Crystal record: Ag4In (C2/m)

The starting structure is a calculated one from the Alexandria database (agm003297312).

Our DFT code relaxed the cell in r2SCAN, with our DFT code's soft PAW datasets, plane waves to 500 eV, Gaussian smearing of 0.1 eV. A copy was also relaxed with PBEsol (our DFT code).

Computing times, on virtual CPUs of a shared AMD EPYC server
Method | k-points | One run
r2SCAN (our DFT code) | 11×11×9 | 2.7 min on 1 CPU
PBEsol (our DFT code) | 11×11×9 | 76 s on 1 CPU
TM (VASP) | 11×11×9 | not given
SCAN (VASP) | 11×11×9 | not given
HSE06 (our DFT code) | 9×9×7 | 50 s on 8 CPUs
One run is the wall time to compute the 5-atom cell from scratch, at fixed geometry with those k-points, plus any analysis of its bands, orbitals and charges, which differs between methods.

The plasma energy is the unscreened one, from the bands' slopes on the Fermi surface, which was sampled on a fine grid of its own, and not on the k-mesh. It is not the plasmon's energy, which is shifted by transitions between bands. Among metals that have been measured, Drude fits to optical data mostly come within 10% of such values for simple and noble metals. They are up to about 40% lower for transition metals and their compounds, and lower still for strongly correlated ones. The mean over directions is a root mean square. The resistivity is only the part that phonons cause in a perfect, ordered crystal, by the Boltzmann equation with harmonic phonons and no thermal expansion. In tests, half of 74 compounds measured 1.1 to 2 times r2SCAN's value, or 1.2 to 2.1 times PBEsol's, in part from their defects. A quarter measured more, carbides often several times as much, and a few about a third less than was computed. The mean over directions is the inverse of the mean conductivity, and is near a polycrystal's value.

The crystal is monoclinic (C2/m). Its primitive cell in extended XYZ format, in Å:
5
Lattice="4.6603 -2.1017 -0.6665 4.6603 2.1017 -0.6665 -4.1638 0 5.2219" pbc="T T T"
Ag -0.645 0 2.852
Ag 5.802 0 1.037
Ag 2.879 0 0.521
Ag 2.278 0 3.368
In 0 0 0

Property | r2SCAN | PBEsol
Formation energy (eV/atom) | −0.044 | −0.059
Volume per atom (Å³) | 18.13 | 17.52
Resistivity from phonons at 300 K (mean over directions), in μΩ cm | 4.94 | 4.55
Drude plasma energy (mean over directions), in eV | 8.33 | 8.25

It has no band gap in r2SCAN. It has none in HSE06 either.

At 0 K, r2SCAN finds no imaginary vibration in a supercell of 160 atoms. The machine-learned potential PET-MAD-S 1.6 relaxes the crystal into a higher symmetry, or very nearly so.